Relaxed structures: Mg3CuAl3Ge2

In Mg3CuAl3Ge2, one Ge atom in 6 was replaced by Ni, Sb or Bi. All runs used one cell of 27 atoms, in which the atoms and the lattice relaxed.

Mg3CuAl3Ge2 (P31m), relaxed in r2SCAN:
{"group": "P31m", "cell": {"a": 6.671, "c": 4.023}, "sites": [["Al", "3c", 0, 0.2387, 0.5], ["Cu", "1a", 0, 0, 0.0001], ["Ge", "2b", "1/3", "2/3", 0.5001], ["Mg", "3c", 0, 0.5988, 0.9999]]}

Mg3CuAl3Ge2 (P31m), relaxed in PBEsol:
{"group": "P31m", "cell": {"a": 6.685, "c": 4.007}, "sites": [["Al", "3c", 0, 0.2385, 0.5], ["Cu", "1a", 0, 0, 0.0001], ["Ge", "2b", "1/3", "2/3", 0.5001], ["Mg", "3c", 0, 0.5994, 0.9999]]}

Mg3CuAl3Ge2 (P31m), relaxed in HSE06:
{"group": "P31m", "cell": {"a": 6.694, "c": 4.046}, "sites": [["Al", "3c", 0, 0.2396, 0.5], ["Cu", "1a", 0, 0, 0.9999], ["Ge", "2b", "1/3", "2/3", 0.5], ["Mg", "3c", 0, 0.5983, 0.0001]]}

Mg3CuAl3Ge2 (P31m), relaxed in HISS:
{"group": "P31m", "cell": {"a": 6.668, "c": 4.038}, "sites": [["Al", "3c", 0, 0.24, 0.5], ["Cu", "1a", 0, 0, 0.0001], ["Ge", "2b", "1/3", "2/3", 0.5], ["Mg", "3c", 0, 0.5981, 0.9999]]}

Ni substituting for Ge in Mg3CuAl3Ge2 (P31m), 1 in 6, relaxed in r2SCAN:
{"group": "R3", "cell": {"a": 11.55, "c": 11.861}, "sites": [["Al", "9b", 0.1533, 0.4132, 0.8315], ["Al", "9b", 0.162, 0.4127, 0.5006], ["Al", "9b", 0.1694, 0.4255, 0.1674], ["Cu", "9b", 0.0026, 0.3341, 0.333], ["Ge", "3a", 0, 0, 0.1666], ["Ge", "3a", 0, 0, 0.8342], ["Ge", "9b", 0.0063, 0.6714, 0.8335], ["Mg", "9b", 0.0626, 0.8711, 0.6598], ["Mg", "9b", 0.0628, 0.8704, 0.3399], ["Mg", "9b", 0.068, 0.8649, 0.0008], ["Ni", "3a", 0, 0, 0.4996]]}

Ni substituting for Ge in Mg3CuAl3Ge2 (P31m), 1 in 6, relaxed in PBEsol:
{"group": "R3", "cell": {"a": 11.57, "c": 11.803}, "sites": [["Al", "9b", 0.1534, 0.4134, 0.8312], ["Al", "9b", 0.1624, 0.4126, 0.5009], ["Al", "9b", 0.1699, 0.4262, 0.1673], ["Cu", "9b", 0.0032, 0.3341, 0.3329], ["Ge", "3a", 0, 0, 0.1657], ["Ge", "3a", 0, 0, 0.8351], ["Ge", "9b", 0.0068, 0.6713, 0.8336], ["Mg", "9b", 0.0627, 0.8718, 0.6602], ["Mg", "9b", 0.0628, 0.871, 0.3397], ["Mg", "9b", 0.0689, 0.8653, 0.0007], ["Ni", "3a", 0, 0, 0.4997]]}

Ni substituting for Ge in Mg3CuAl3Ge2 (P31m), 1 in 6, relaxed in HSE06:
{"group": "R3", "cell": {"a": 11.601, "c": 11.899}, "sites": [["Al", "9b", 0.1539, 0.4139, 0.8312], ["Al", "9b", 0.1635, 0.4136, 0.5007], ["Al", "9b", 0.1704, 0.4259, 0.1675], ["Cu", "9b", 0.003, 0.3342, 0.3329], ["Ge", "3a", 0, 0, 0.167], ["Ge", "3a", 0, 0, 0.8338], ["Ge", "9b", 0.007, 0.6719, 0.8336], ["Mg", "9b", 0.0625, 0.8711, 0.6596], ["Mg", "9b", 0.0628, 0.8703, 0.3402], ["Mg", "9b", 0.068, 0.8651, 0.0009], ["Ni", "3a", 0, 0, 0.4996]]}

Ni substituting for Ge in Mg3CuAl3Ge2 (P31m), 1 in 6, relaxed in HISS:
{"group": "R3", "cell": {"a": 11.545, "c": 11.91}, "sites": [["Al", "9b", 0.1541, 0.4141, 0.8313], ["Al", "9b", 0.1636, 0.414, 0.5004], ["Al", "9b", 0.1699, 0.4252, 0.1676], ["Cu", "9b", 0.0027, 0.3341, 0.333], ["Ge", "3a", 0, 0, 0.1676], ["Ge", "3a", 0, 0, 0.8331], ["Ge", "9b", 0.0069, 0.6721, 0.8335], ["Mg", "9b", 0.0622, 0.8703, 0.6594], ["Mg", "9b", 0.0624, 0.8696, 0.3403], ["Mg", "9b", 0.0671, 0.8648, 0.0009], ["Ni", "3a", 0, 0, 0.4997]]}

Sb substituting for Ge in Mg3CuAl3Ge2 (P31m), 1 in 6, relaxed in r2SCAN:
{"group": "R3", "cell": {"a": 11.683, "c": 12.124}, "sites": [["Al", "9b", 0.1497, 0.401, 0.1649], ["Al", "9b", 0.1582, 0.4137, 0.4991], ["Al", "9b", 0.1631, 0.4133, 0.8353], ["Cu", "9b", 0.0021, 0.3354, 0.6662], ["Ge", "3a", 0, 0, 0.1695], ["Ge", "3a", 0, 0, 0.8307], ["Ge", "9b", 0.0004, 0.6689, 0.5002], ["Mg", "9b", 0.0656, 0.8694, 0.9995], ["Mg", "9b", 0.071, 0.8622, 0.33], ["Mg", "9b", 0.0712, 0.861, 0.671], ["Sb", "3a", 0, 0, 0.5011]]}

Sb substituting for Ge in Mg3CuAl3Ge2 (P31m), 1 in 6, relaxed in PBEsol:
{"group": "R3", "cell": {"a": 11.691, "c": 12.085}, "sites": [["Al", "9b", 0.1501, 0.4012, 0.1649], ["Al", "9b", 0.1583, 0.4137, 0.4988], ["Al", "9b", 0.1632, 0.4132, 0.8354], ["Cu", "9b", 0.0023, 0.3355, 0.6662], ["Ge", "3a", 0, 0, 0.1697], ["Ge", "3a", 0, 0, 0.8304], ["Ge", "9b", 0.0006, 0.6692, 0.5003], ["Mg", "9b", 0.0652, 0.8691, 0.9995], ["Mg", "9b", 0.0704, 0.8622, 0.3303], ["Mg", "9b", 0.0705, 0.861, 0.6708], ["Sb", "3a", 0, 0, 0.5013]]}

Sb substituting for Ge in Mg3CuAl3Ge2 (P31m), 1 in 6, relaxed in HSE06:
{"group": "R3", "cell": {"a": 11.721, "c": 12.188}, "sites": [["Al", "9b", 0.1505, 0.4013, 0.1649], ["Al", "9b", 0.159, 0.4139, 0.499], ["Al", "9b", 0.1639, 0.4137, 0.8353], ["Cu", "9b", 0.0021, 0.3354, 0.6662], ["Ge", "3a", 0, 0, 0.1695], ["Ge", "3a", 0, 0, 0.8307], ["Ge", "9b", 0.0004, 0.6688, 0.5003], ["Mg", "9b", 0.0654, 0.8692, 0.9995], ["Mg", "9b", 0.0702, 0.862, 0.3303], ["Mg", "9b", 0.0706, 0.861, 0.6708], ["Sb", "3a", 0, 0, 0.5013]]}

Sb substituting for Ge in Mg3CuAl3Ge2 (P31m), 1 in 6, relaxed in HISS:
{"group": "R3", "cell": {"a": 11.674, "c": 12.175}, "sites": [["Al", "9b", 0.1506, 0.4014, 0.1649], ["Al", "9b", 0.1592, 0.4139, 0.4991], ["Al", "9b", 0.164, 0.4138, 0.8353], ["Cu", "9b", 0, 0.3314, 0.9996], ["Ge", "3a", 0, 0, 0.1693], ["Ge", "3a", 0, 0, 0.8308], ["Ge", "9b", 0.0003, 0.6687, 0.5002], ["Mg", "9b", 0.0653, 0.8692, 0.9995], ["Mg", "9b", 0.07, 0.8618, 0.3302], ["Mg", "9b", 0.0705, 0.8609, 0.6708], ["Sb", "3a", 0, 0, 0.5011]]}

Bi substituting for Ge in Mg3CuAl3Ge2 (P31m), 1 in 6, relaxed in r2SCAN:
{"group": "R3", "cell": {"a": 11.729, "c": 12.157}, "sites": [["Al", "9b", 0.1466, 0.3968, 0.8307], ["Al", "9b", 0.1582, 0.414, 0.1652], ["Al", "9b", 0.1641, 0.4135, 0.5027], ["Bi", "3a", 0, 0, 0.1689], ["Cu", "9b", 0.0031, 0.3362, 0.3325], ["Ge", "3a", 0, 0, 0.4965], ["Ge", "3a", 0, 0, 0.837], ["Ge", "9b", 0.0003, 0.6691, 0.1671], ["Mg", "9b", 0.0652, 0.8702, 0.6659], ["Mg", "9b", 0.0722, 0.8611, 0.996], ["Mg", "9b", 0.0727, 0.8589, 0.339]]}

Bi substituting for Ge in Mg3CuAl3Ge2 (P31m), 1 in 6, relaxed in PBEsol:
{"group": "R3", "cell": {"a": 11.744, "c": 12.111}, "sites": [["Al", "9b", 0.1469, 0.3968, 0.164], ["Al", "9b", 0.1583, 0.4141, 0.4982], ["Al", "9b", 0.1643, 0.4135, 0.8363], ["Bi", "3a", 0, 0, 0.5026], ["Cu", "9b", 0.0033, 0.3363, 0.6657], ["Ge", "3a", 0, 0, 0.1708], ["Ge", "3a", 0, 0, 0.8292], ["Ge", "9b", 0.0005, 0.6693, 0.5005], ["Mg", "9b", 0.0649, 0.8701, 0.9993], ["Mg", "9b", 0.0719, 0.8611, 0.3297], ["Mg", "9b", 0.0724, 0.8588, 0.6721]]}

Bi substituting for Ge in Mg3CuAl3Ge2 (P31m), 1 in 6, relaxed in HSE06:
{"group": "R3", "cell": {"a": 11.767, "c": 12.225}, "sites": [["Al", "9b", 0.1472, 0.3969, 0.8307], ["Al", "9b", 0.1592, 0.4142, 0.1651], ["Al", "9b", 0.1649, 0.4141, 0.5028], ["Bi", "3a", 0, 0, 0.169], ["Cu", "9b", 0.003, 0.3361, 0.3324], ["Ge", "3a", 0, 0, 0.4965], ["Ge", "3a", 0, 0, 0.8369], ["Ge", "9b", 0.0003, 0.6689, 0.1671], ["Mg", "9b", 0.065, 0.8701, 0.6659], ["Mg", "9b", 0.0714, 0.8608, 0.9963], ["Mg", "9b", 0.0722, 0.8589, 0.3387]]}

Bi substituting for Ge in Mg3CuAl3Ge2 (P31m), 1 in 6, relaxed in HISS:
{"group": "R3", "cell": {"a": 11.719, "c": 12.208}, "sites": [["Al", "9b", 0.1474, 0.397, 0.1642], ["Al", "9b", 0.1595, 0.4142, 0.4986], ["Al", "9b", 0.165, 0.4142, 0.836], ["Bi", "3a", 0, 0, 0.5022], ["Cu", "9b", 0.0028, 0.336, 0.6659], ["Ge", "3a", 0, 0, 0.1699], ["Ge", "3a", 0, 0, 0.8302], ["Ge", "9b", 0.0002, 0.6687, 0.5004], ["Mg", "9b", 0.065, 0.87, 0.9993], ["Mg", "9b", 0.0711, 0.8608, 0.3296], ["Mg", "9b", 0.072, 0.8591, 0.672]]}
